Relaxed structures: HfZr3O8

The amount of Bi in HfZr3O8 was varied, by putting it in place of one Zr atom (site 1 of 2) in cells of 48 and 24 atoms. In each cell the atoms and the lattice relaxed.

Bi substituting for Zr (site 1 of 2) in HfZr3O8 (I-42m), 8.33% Bi, spin-polarized, relaxed in PBE (VASP):
{"group": "I-4", "cell": {"a": 7.259, "c": 21.217}, "sites": [["Bi", "2b", 0, 0, 0.5], ["Hf", "8g", 0.2479, 0.7492, 0.1264], ["O", "8g", 0.0004, 0.2628, 0.4473], ["O", "8g", 0.0007, 0.7494, 0.2016], ["O", "8g", 0.0008, 0.2497, 0.326], ["O", "8g", 0.0008, 0.75, 0.7023], ["O", "8g", 0.0018, 0.2491, 0.8268], ["O", "8g", 0.0021, 0.7601, 0.0782], ["O", "8g", 0.0025, 0.749, 0.9523], ["O", "8g", 0.0025, 0.743, 0.5789], ["Zr", "2a", 0, 0, 0], ["Zr", "2c", 0, 0.5, 0.25], ["Zr", "2d", 0, 0.5, 0.75], ["Zr", "4e", 0, 0, 0.25], ["Zr", "4f", 0, 0.5, 0.5022], ["Zr", "8g", 0.248, 0.2482, 0.1258]]}

Bi substituting for Zr (site 1 of 2) in HfZr3O8 (I-42m), 16.7% Bi, spin-polarized, relaxed in PBE (VASP):
24
Lattice="-2.5793 2.5793 -5.3396 2.5793 -2.5793 -5.3396 -5.1534 -5.1535 0" pbc="T T T"
Zr -0.016 -0.016 -10.672
O -3.809 -3.894 -9.683
O -1.261 -1.342 -9.673
Bi -5.155 -2.575 -7.99
Zr -2.578 0.001 -7.968
O -1.294 -1.281 -7
O -3.802 -3.947 -6.903
O -1.224 -3.806 -6.347
O 1.227 -1.35 -6.347
O -3.838 -1.238 -6.332
O -1.318 1.24 -6.332
Hf -0.005 -5.13 -5.349
Zr -2.561 -2.561 -5.332
Hf 0.007 -0.026 -5.349
O -3.921 -3.836 -4.344
O -1.315 -1.235 -4.334
O -1.226 -3.811 -3.779
O 1.229 -1.345 -3.779
O -3.85 -1.304 -3.676
O -1.306 1.306 -3.676
Zr -5.155 -2.575 -2.732
Zr -2.578 0.001 -2.669
O -1.282 -1.296 -1.661
O -3.928 -3.784 -1.563
